Relaxed structures: V4Pd5Pt3

Biaxial strain was applied to V4Pd5Pt3 in the (001) plane. Positive strain is tensile. Indices refer to the conventional cell of the ordered crystal (C2). The atoms and the rest of the lattice relaxed, so that the only stress is the imposed one.

V4Pd5Pt3 (C2), +1.5% biaxial strain in the (001) plane, relaxed in r2SCAN (VASP):
{"group": "C2", "cell": {"a": 9.15, "b": 8.453, "c": 4.594, "beta": 102.64}, "sites": [["Pd", "2a", 0, 0.4143, 0], ["Pd", "2b", 0, 0.5918, 0.5], ["Pd", "2b", 0, 0.9112, 0.5], ["Pd", "4c", 0.2491, 0.5871, 0.2486], ["Pt", "2a", 0, 0.0931, 0], ["Pt", "4c", 0.2499, 0.406, 0.7482], ["V", "2a", 0, 0.7569, 0], ["V", "2b", 0, 0.252, 0.5], ["V", "4c", 0.2471, 0.2473, 0.2499]]}

V4Pd5Pt3 (C2), +1.5% biaxial strain in the (001) plane, relaxed in PBEsol (GPAW):
{"group": "C2", "cell": {"a": 9.094, "b": 8.366, "c": 4.585, "beta": 102.12}, "sites": [["Pd", "2a", 0, 0.4143, 0], ["Pd", "2b", 0, 0.5906, 0.5], ["Pd", "2b", 0, 0.9116, 0.5], ["Pd", "4c", 0.2494, 0.5869, 0.2488], ["Pt", "2a", 0, 0.0919, 0], ["Pt", "4c", 0.2497, 0.4075, 0.7483], ["V", "2a", 0, 0.7558, 0], ["V", "2b", 0, 0.2521, 0.5], ["V", "4c", 0.2478, 0.2475, 0.2498]]}

V4Pd5Pt3 (C2), +3% biaxial strain in the (001) plane, relaxed in r2SCAN (VASP):
{"group": "C2", "cell": {"a": 9.288, "b": 8.578, "c": 4.545, "beta": 104.23}, "sites": [["Pd", "2a", 0, 0.0937, 0], ["Pd", "2a", 0, 0.4103, 0], ["Pd", "2b", 0, 0.9132, 0.5], ["Pd", "4c", 0.2488, 0.0881, 0.748], ["Pt", "2b", 0, 0.595, 0.5], ["Pt", "4c", 0.2499, 0.4039, 0.7515], ["V", "2a", 0, 0.7516, 0], ["V", "2b", 0, 0.2568, 0.5], ["V", "4c", 0.2467, 0.7478, 0.7499]]}

V4Pd5Pt3 (C2), +3% biaxial strain in the (001) plane, relaxed in PBEsol (GPAW):
{"group": "C2", "cell": {"a": 9.23, "b": 8.489, "c": 4.537, "beta": 103.57}, "sites": [["Pd", "2a", 0, 0.4133, 0], ["Pd", "2b", 0, 0.5923, 0.5], ["Pd", "2b", 0, 0.9107, 0.5], ["Pd", "4c", 0.2492, 0.5879, 0.2483], ["Pt", "2a", 0, 0.0935, 0], ["Pt", "4c", 0.2499, 0.4057, 0.7484], ["V", "2a", 0, 0.7558, 0], ["V", "2b", 0, 0.2518, 0.5], ["V", "4c", 0.2476, 0.2478, 0.2497]]}

V4Pd5Pt3 (C2), +4.5% biaxial strain in the (001) plane, relaxed in r2SCAN (VASP):
{"group": "C2", "cell": {"a": 9.428, "b": 8.703, "c": 4.5, "beta": 105.91}, "sites": [["Pd", "2a", 0, 0.0958, 0], ["Pd", "2a", 0, 0.4095, 0], ["Pd", "2b", 0, 0.9124, 0.5], ["Pd", "4c", 0.2483, 0.0889, 0.7473], ["Pt", "2b", 0, 0.597, 0.5], ["Pt", "4c", 0.2496, 0.4016, 0.751], ["V", "2a", 0, 0.7513, 0], ["V", "2b", 0, 0.2567, 0.5], ["V", "4c", 0.246, 0.7482, 0.7497]]}

V4Pd5Pt3 (C2), +4.5% biaxial strain in the (001) plane, relaxed in PBEsol (GPAW):
{"group": "C2", "cell": {"a": 9.368, "b": 8.613, "c": 4.493, "beta": 105.09}, "sites": [["Pd", "2a", 0, 0.094, 0], ["Pd", "2a", 0, 0.41, 0], ["Pd", "2b", 0, 0.9123, 0.5], ["Pd", "4c", 0.2488, 0.0887, 0.7477], ["Pt", "2b", 0, 0.5951, 0.5], ["Pt", "4c", 0.2499, 0.4038, 0.7514], ["V", "2a", 0, 0.7514, 0], ["V", "2b", 0, 0.2559, 0.5], ["V", "4c", 0.2472, 0.7481, 0.7496]]}

V4Pd5Pt3 (C2), +4.5% biaxial strain in the (001) plane, other dimensions held, relaxed in r2SCAN (VASP):
{"group": "C2", "cell": {"a": 9.42, "b": 8.703, "c": 4.658, "beta": 101.77}, "sites": [["Pd", "2a", 0, 0.4126, 0], ["Pd", "2b", 0, 0.5932, 0.5], ["Pd", "2b", 0, 0.9104, 0.5], ["Pd", "4c", 0.2486, 0.5877, 0.2478], ["Pt", "2a", 0, 0.0941, 0], ["Pt", "4c", 0.2491, 0.9035, 0.251], ["V", "2a", 0, 0.7609, 0], ["V", "2b", 0, 0.2521, 0.5], ["V", "4c", 0.2437, 0.2472, 0.2511]]}

V4Pd5Pt3 (C2), +4.5% biaxial strain in the (001) plane, other dimensions held, relaxed in PBEsol (GPAW):
{"group": "C2", "cell": {"a": 9.363, "b": 8.613, "c": 4.645, "beta": 101.4}, "sites": [["Pd", "2a", 0, 0.4126, 0], ["Pd", "2b", 0, 0.5918, 0.5], ["Pd", "2b", 0, 0.9108, 0.5], ["Pd", "4c", 0.2491, 0.5876, 0.2481], ["Pt", "2a", 0, 0.0927, 0], ["Pt", "4c", 0.2496, 0.9055, 0.2515], ["V", "2a", 0, 0.7591, 0], ["V", "2b", 0, 0.2523, 0.5], ["V", "4c", 0.2457, 0.2472, 0.25]]}
